Computed properties of Hf2ZrSiSe8 (Cm)

Hf2ZrSiSe8 was built from Hf2ZrTiO8 (Cm; itself made from HfO2 by substitution) by replacing Ti by Si, then replacing O by Se.

VASP relaxed the cell in PBE, with PBE PAW potentials (Si, Se, Zr_sv, Hf_pv), a 520 eV cutoff, Gaussian smearing of 0.02 eV. That geometry also served for the hybrid HSE06@PBE (GPAW). A copy was also relaxed with the machine-learned potential MACE-MPA-0.

Computing times, on virtual CPUs of a shared server
Method | k-points | One run
PBE (VASP) | 7×7×4 | not given
r2SCAN (VASP) | 7×7×4 | not given
HSE06@PBE (GPAW) | 4×4×2 | 15 min on 8 CPUs
MACE-MPA-0 | n/a | under 1 s on 1 CPU
One run is the wall time to compute the 12-atom cell from scratch, at fixed geometry with those k-points, plus any analysis of its bands, orbitals and charges, which differs between methods.

The HSE06@PBE k-mesh misses a band edge, which was reached by a step of 0.25 eV along the PBE bands. In PBE, the conduction edge lies off the points of symmetry and was only roughly located, which at times puts the electron mass 10% or more off. In PBE, the valence edge lies off the points of symmetry and was only roughly located, which at times puts the hole mass 10% or more off.

The crystal is monoclinic (Cm). Its primitive cell in POSCAR format:
Hf2ZrSiSe8
1.0
11.2017 -1.9292 1.128
11.2017 1.9292 1.128
-0.7163 0 7.5754
Se Si Zr Hf
8 1 1 2
Direct
0.7612 0.7612 0.7213
0.5475 0.5475 0.1742
0.461 0.461 0.8239
0.2347 0.2347 0.3482
0.173 0.173 0.9761
0.0967 0.0967 0.5889
0.9427 0.9427 0.4337
0.854 0.854 0.0821
0.1996 0.1996 0.6683
0.9686 0.9686 0.0724
0.7439 0.7439 0.103
0.5172 0.5172 0.5079

At 0 K, MACE-MPA-0 finds a vibration that is very soft or unstable.

Property | Method and value
Band gap (eV) | PBE gives 0.65, HSE06@PBE gives 1.17
Formation energy (eV/atom) | PBE gives −0.903, MACE-MPA-0 gives −0.902
Volume per atom (Å³) | PBE gives 27.54, MACE-MPA-0 gives 27.61
Harmonic-mean electron mass (m_e) | PBE gives 0.396
Harmonic-mean hole mass (m_e) | PBE gives 1.47

In PBE the gap is nearly direct; the valence edge is mainly Se p; the conduction edge is mainly Se p and Hf d.